Tetragonal ReW2Ni12 from first principles

ReW2Ni12 was built from MoNi4 (I4/m) by replacing Mo by Re, then replacing 66.7% of the Re by W in an ordered pattern.

Method
Structure relaxed by r2SCAN in our DFT code. Also run on that structure: the hybrid HISS+SOC (our DFT code). Relaxed separately: the hybrid HSE06 (our DFT code) and PBEsol (our DFT code).

Computing times, on virtual CPUs of a shared AMD EPYC server
Method | k-points | One run
r2SCAN (our DFT code) | 6×6×6 | 78 s on 1 CPU
PBEsol (our DFT code) | 6×6×6 | 77 s on 1 CPU
r2SCAN+rVV10 (our DFT code) | 6×6×6 | 61 s on 1 CPU
HISS+SOC (our DFT code) | 6×6×6 | 14 min on 16 CPUs
HSE06 (our DFT code) | 6×6×6 | 91 s on 12 CPUs
One run is the wall time to compute the 15-atom cell from scratch, at fixed geometry with those k-points, plus any analysis of its bands, orbitals and charges, which differs between methods.

The properties listed below are for a state with no moment on Ni. HSE06 tends to make a metal's bands too wide and its moments too large, so a GGA is often nearer to measurement. HISS+SOC tends to make a metal's bands too wide and its moments too large, so a GGA is often nearer to measurement. HISS is a doubly range-separated hybrid on PBE, with exact exchange only at middle range. The density of states is a broadened average over interpolated bands, and can be 20% or more from the value at the Fermi level itself.

Structure
data_ReW2Ni12
_symmetry_space_group_name_H-M 'I4/m'
_symmetry_Int_Tables_number 87
_cell_length_a 5.662
_cell_length_b 5.662
_cell_length_c 10.565
_cell_angle_alpha 90
_cell_angle_beta 90
_cell_angle_gamma 90
loop_
_atom_site_label
_atom_site_fract_x
_atom_site_fract_y
_atom_site_fract_z
Ni1 0.2998 0.0985 0.1663
Ni2 0.1996 0.3963 0
W1 0 0 0.3339
Re1 0 0 0

Properties
Property | Method and value
Formation energy (eV/atom) | r2SCAN gives −0.052, HSE06 gives 0.072, PBEsol gives −0.118
Volume per atom (Å³) | r2SCAN gives 11.29, HSE06 gives 11.22, PBEsol gives 11.21
Bulk modulus (GPa) | PBEsol gives 269
Density of states within 0.4 eV of E_F (states/eV per atom) | r2SCAN gives 0.94, HSE06 gives 0.53, PBEsol gives 0.98, HISS+SOC gives 0.48
Shear modulus (GPa) | PBEsol gives 116
Debye temperature from elasticity (K) | PBEsol gives 454

It has no band gap in r2SCAN, and the states at the Fermi level are mainly Ni d. It has none in HISS+SOC or HSE06 either. PBEsol in the program GPAW has no result, as it didn't converge within the allowed steps.

Stability
At 0 K, PBEsol finds no imaginary vibration at the zone centre.